Relaxed structures: CuO

In CuO, one Cu atom in 16 was replaced by Al, Fe or Ag. All runs used one cell of 32 atoms, in which the atoms and the lattice relaxed.

CuO (I4/m), relaxed in HSE06:
{"group": "I4/m", "cell": {"a": 6.909, "c": 3.884}, "sites": [["Cu", "8h", 0.1042, 0.7067, 0], ["O", "8h", 0.146, 0.6704, 0.5]]}

Al substituting for Cu in CuO (I4/m), 1 in 16, relaxed in r2SCAN:
32
Lattice="0 0 -7.7894 -0.021 -6.7341 -3.8947 -6.9314 -0.021 -3.8947" pbc="T T T"
Cu -4.988 -6.137 -11.684
O -2.439 -5.593 -11.684
O -5.795 -4.394 -11.684
Cu -6.333 -1.887 -11.684
Cu -2.709 -5.271 -9.785
Cu -5.475 -4.045 -9.756
O -4.548 -5.715 -9.669
O -0.946 -4.58 -9.721
Cu -1.482 -2.731 -9.744
O -5.998 -2.193 -9.728
Cu -4.222 -1.432 -9.748
Al -4.562 -5.892 -7.789
O -2.713 -5.566 -7.789
Cu -0.74 -4.79 -7.789
O -5.705 -4.459 -7.789
O -1.241 -2.457 -7.789
Cu -6.265 -1.96 -7.789
O -4.495 -1.261 -7.789
Cu -2.05 -0.726 -7.789
O -4.548 -5.715 -5.91
O -0.946 -4.58 -5.858
O -5.998 -2.193 -5.85
Cu -2.709 -5.271 -5.794
Cu -5.475 -4.045 -5.823
Cu -1.482 -2.731 -5.835
Cu -4.222 -1.432 -5.831
O -2.336 -1.014 -5.837
Cu -0.655 -4.875 -3.895
O -1.176 -2.435 -3.895
O -4.617 -0.977 -3.895
Cu -2.035 -0.712 -3.895
O -2.336 -1.014 -1.952

Al substituting for Cu in CuO (I4/m), 1 in 16, relaxed in PBEsol:
32
Lattice="0 0 -7.7497 -0.0268 -6.7362 -3.8749 -6.9216 -0.027 -3.8749" pbc="T T T"
Cu -5.009 -6.169 -11.625
O -2.42 -5.589 -11.625
O -5.801 -4.428 -11.625
Cu -6.343 -1.876 -11.625
Cu -2.731 -5.248 -9.739
O -0.965 -4.581 -9.671
Cu -5.452 -4.031 -9.709
Cu -1.501 -2.75 -9.695
O -5.971 -2.197 -9.682
Cu -4.191 -1.46 -9.7
O -4.555 -5.714 -9.636
Al -4.571 -5.915 -7.75
O -2.712 -5.573 -7.75
Cu -0.741 -4.82 -7.75
O -5.706 -4.466 -7.75
O -1.24 -2.444 -7.75
Cu -6.273 -1.945 -7.75
O -4.499 -1.269 -7.75
Cu -2.024 -0.705 -7.75
O -4.555 -5.714 -5.864
Cu -2.731 -5.248 -5.761
O -0.965 -4.581 -5.828
Cu -5.452 -4.031 -5.791
Cu -1.501 -2.75 -5.804
O -5.971 -2.197 -5.817
Cu -4.191 -1.46 -5.799
O -2.326 -1.026 -5.807
Cu -0.638 -4.894 -3.875
O -1.179 -2.415 -3.875
O -4.618 -1.003 -3.875
Cu -2.018 -0.691 -3.875
O -2.326 -1.026 -1.943

Al substituting for Cu in CuO (I4/m), 1 in 16, relaxed in HSE06:
32
Lattice="0 0 -7.8221 -0.0176 -6.8213 -3.9111 -7.0048 -0.0176 -3.9111" pbc="T T T"
Cu -5.042 -6.222 -11.733
O -2.438 -5.738 -11.733
O -5.966 -4.504 -11.733
Cu -6.406 -1.86 -11.733
Cu -2.692 -5.362 -9.833
Cu -5.571 -4.163 -9.796
Cu -1.451 -2.703 -9.789
Cu -4.306 -1.392 -9.797
O -4.528 -5.75 -9.686
O -0.984 -4.574 -9.714
O -6.022 -2.269 -9.7
O -2.377 -1.022 -9.726
Al -4.563 -5.939 -7.822
O -2.705 -5.609 -7.822
Cu -0.817 -4.773 -7.822
O -5.775 -4.569 -7.822
O -1.29 -2.447 -7.822
Cu -6.274 -2.088 -7.822
O -4.574 -1.325 -7.822
Cu -2.128 -0.779 -7.822
O -4.528 -5.75 -5.958
O -0.984 -4.574 -5.93
Cu -1.451 -2.703 -5.855
O -6.022 -2.269 -5.944
O -2.377 -1.022 -5.919
Cu -2.692 -5.362 -5.812
Cu -5.571 -4.163 -5.848
Cu -4.306 -1.392 -5.847
Cu -0.66 -4.991 -3.911
O -1.127 -2.451 -3.911
O -4.676 -0.932 -3.911
Cu -2.06 -0.727 -3.911

Fe substituting for Cu in CuO (I4/m), 1 in 16, spin-polarized, relaxed in r2SCAN (doubtful: the cells may be in different spin or electronic states, so their differences needn't come from the stated change):
32
Lattice="0 0 -7.7652 -0.0134 -6.9317 -3.8826 -6.8846 -0.013 -3.8826" pbc="T T T"
O -4.597 -5.89 -13.57
Cu -4.943 -6.216 -11.648
O -2.362 -5.834 -11.648
O -5.751 -4.467 -11.648
Cu -6.257 -2.006 -11.648
Cu -2.716 -5.433 -9.776
O -4.597 -5.89 -9.726
O -0.957 -4.66 -9.689
Cu -5.431 -4.125 -9.716
Cu -1.477 -2.804 -9.712
O -5.936 -2.259 -9.709
Cu -4.16 -1.494 -9.698
Fe -4.567 -6.117 -7.765
O -2.585 -5.791 -7.765
Cu -0.744 -4.921 -7.765
O -5.684 -4.49 -7.765
O -1.25 -2.556 -7.765
Cu -6.228 -2.002 -7.765
O -4.492 -1.153 -7.765
Cu -2.004 -0.778 -7.765
Cu -2.716 -5.433 -5.754
O -0.957 -4.66 -5.842
Cu -5.431 -4.125 -5.814
Cu -1.477 -2.804 -5.819
O -5.936 -2.259 -5.821
Cu -4.16 -1.494 -5.832
O -2.274 -1.054 -5.815
Cu -0.654 -4.976 -3.883
O -1.203 -2.528 -3.883
O -4.549 -1.085 -3.883
Cu -2.001 -0.759 -3.883
O -2.274 -1.054 -1.95

Fe substituting for Cu in CuO (I4/m), 1 in 16, spin-polarized, relaxed in PBEsol (doubtful):
32
Lattice="0 0 -7.7108 0.0071 -6.87 -3.8554 -6.8222 0.0073 -3.8554" pbc="T T T"
Cu -4.983 -6.263 -11.566
O -2.381 -5.714 -11.566
O -5.643 -4.477 -11.566
Cu -6.218 -1.87 -11.566
Cu -2.736 -5.373 -9.67
Cu -5.333 -4.071 -9.672
O -0.981 -4.616 -9.626
Cu -1.477 -2.788 -9.64
O -5.814 -2.243 -9.641
Cu -4.047 -1.517 -9.637
O -4.577 -5.838 -9.546
Fe -4.747 -6.11 -7.711
O -2.492 -5.715 -7.711
Cu -0.687 -4.924 -7.711
O -5.595 -4.428 -7.711
O -1.214 -2.449 -7.711
Cu -6.163 -1.939 -7.711
O -4.417 -1.179 -7.711
Cu -1.952 -0.681 -7.711
O -4.577 -5.838 -5.876
Cu -2.736 -5.373 -5.751
O -0.981 -4.616 -5.796
Cu -5.333 -4.071 -5.75
Cu -1.477 -2.788 -5.782
O -5.814 -2.243 -5.78
Cu -4.047 -1.517 -5.785
O -2.216 -1.023 -5.775
Cu -0.609 -4.956 -3.855
O -1.172 -2.45 -3.855
O -4.48 -1.035 -3.855
Cu -1.923 -0.677 -3.855
O -2.216 -1.023 -1.935

Fe substituting for Cu in CuO (I4/m), 1 in 16, spin-polarized, relaxed in HSE06 (doubtful):
32
Lattice="0 0 -7.7366 -0.0265 -7.0928 -3.8683 -7.0598 -0.0261 -3.8683" pbc="T T T"
O -4.685 -6 -13.519
Cu -5.018 -6.332 -11.605
O -2.402 -6.013 -11.605
O -5.961 -4.625 -11.605
Cu -6.343 -2.093 -11.605
O -4.685 -6 -9.691
Cu -2.748 -5.623 -9.742
Cu -5.647 -4.303 -9.682
Cu -1.478 -2.823 -9.676
O -6.04 -2.401 -9.676
Cu -4.317 -1.494 -9.661
O -1.032 -4.722 -9.648
Fe -4.647 -6.239 -7.737
O -2.668 -5.966 -7.737
Cu -0.831 -4.947 -7.737
O -5.884 -4.681 -7.737
O -1.182 -2.532 -7.737
Cu -6.323 -2.097 -7.737
O -4.632 -1.145 -7.737
Cu -2.094 -0.824 -7.737
O -1.032 -4.722 -5.825
Cu -5.647 -4.303 -5.792
Cu -1.478 -2.823 -5.797
O -6.04 -2.401 -5.798
Cu -4.317 -1.494 -5.812
O -2.402 -1.107 -5.787
Cu -2.748 -5.623 -5.731
Cu -0.736 -5.063 -3.868
O -1.152 -2.519 -3.868
O -4.697 -1.056 -3.868
Cu -2.113 -0.825 -3.868
O -2.402 -1.107 -1.95

Ag substituting for Cu in CuO (I4/m), 1 in 16, relaxed in r2SCAN:
32
Lattice="0 0 -7.7211 0.0244 -6.9801 -3.8606 -6.7729 0.0242 -3.8606" pbc="T T T"
O -4.548 -5.912 -13.42
Cu -4.776 -6.194 -11.582
O -2.36 -5.754 -11.582
O -5.594 -4.462 -11.582
Cu -6.003 -2.171 -11.582
O -4.548 -5.912 -9.743
O -5.748 -2.288 -9.658
Cu -2.714 -5.472 -9.634
O -0.987 -4.627 -9.644
Cu -5.282 -4.158 -9.61
Cu -1.428 -2.749 -9.648
Cu -3.995 -1.501 -9.64
Ag -5.417 -6.638 -7.721
O -2.406 -5.789 -7.721
Cu -0.677 -4.953 -7.721
O -5.64 -4.261 -7.721
O -1.145 -2.432 -7.721
Cu -6.077 -1.953 -7.721
O -4.364 -1.074 -7.721
Cu -1.834 -0.619 -7.721
Cu -2.714 -5.472 -5.809
O -0.987 -4.627 -5.799
Cu -5.282 -4.158 -5.833
Cu -1.428 -2.749 -5.794
O -5.748 -2.288 -5.784
Cu -3.995 -1.501 -5.802
O -2.158 -0.956 -5.786
Cu -0.668 -4.874 -3.861
O -1.177 -2.441 -3.861
O -4.148 -1.677 -3.861
Cu -1.972 -0.676 -3.861
O -2.158 -0.956 -1.935

Ag substituting for Cu in CuO (I4/m), 1 in 16, relaxed in PBEsol:
32
Lattice="0 0 -7.6856 0.0102 -6.9751 -3.8428 -6.793 0.0103 -3.8428" pbc="T T T"
O -4.566 -5.89 -13.363
Cu -4.81 -6.207 -11.528
O -2.355 -5.765 -11.528
O -5.626 -4.467 -11.528
Cu -6.069 -2.143 -11.528
O -4.566 -5.89 -9.694
Cu -2.744 -5.45 -9.595
O -1.013 -4.633 -9.596
Cu -5.29 -4.14 -9.573
Cu -1.464 -2.779 -9.605
O -5.766 -2.293 -9.603
Cu -4.007 -1.528 -9.588
Ag -5.317 -6.623 -7.686
O -2.396 -5.788 -7.686
Cu -0.667 -4.964 -7.686
O -5.663 -4.322 -7.686
O -1.166 -2.42 -7.686
Cu -6.129 -1.948 -7.686
O -4.406 -1.097 -7.686
Cu -1.837 -0.616 -7.686
Cu -2.744 -5.45 -5.776
O -1.013 -4.633 -5.775
Cu -5.29 -4.14 -5.798
Cu -1.464 -2.779 -5.766
O -5.766 -2.293 -5.769
Cu -4.007 -1.528 -5.784
O -2.185 -0.99 -5.762
Cu -0.649 -4.925 -3.843
O -1.185 -2.432 -3.843
O -4.215 -1.651 -3.843
Cu -1.964 -0.666 -3.843
O -2.185 -0.99 -1.924

Ag substituting for Cu in CuO (I4/m), 1 in 16, relaxed in HSE06:
32
Lattice="0 0 -7.7563 0.0437 -7.0472 -3.8782 -6.8602 0.0428 -3.8782" pbc="T T T"
O -4.559 -5.943 -13.454
Cu -4.786 -6.219 -11.634
O -2.367 -5.74 -11.634
O -5.619 -4.556 -11.634
Cu -6.048 -2.198 -11.634
O -4.559 -5.943 -9.815
O -0.992 -4.638 -9.759
O -5.805 -2.32 -9.766
Cu -2.687 -5.565 -9.672
Cu -5.404 -4.221 -9.664
Cu -1.389 -2.729 -9.686
Cu -4.076 -1.495 -9.684
Ag -5.357 -6.639 -7.756
O -2.403 -5.916 -7.756
Cu -0.66 -5.05 -7.756
O -5.784 -4.263 -7.756
O -1.077 -2.438 -7.756
Cu -6.15 -1.948 -7.756
O -4.425 -1.006 -7.756
Cu -1.869 -0.613 -7.756
Cu -2.687 -5.565 -5.841
O -0.992 -4.638 -5.754
Cu -5.404 -4.221 -5.849
Cu -1.389 -2.729 -5.827
Cu -4.076 -1.495 -5.828
O -2.219 -0.978 -5.753
O -5.805 -2.32 -5.746
Cu -0.728 -4.84 -3.878
O -1.249 -2.431 -3.878
O -4.244 -1.715 -3.878
Cu -2.035 -0.724 -3.878
O -2.219 -0.978 -2.003
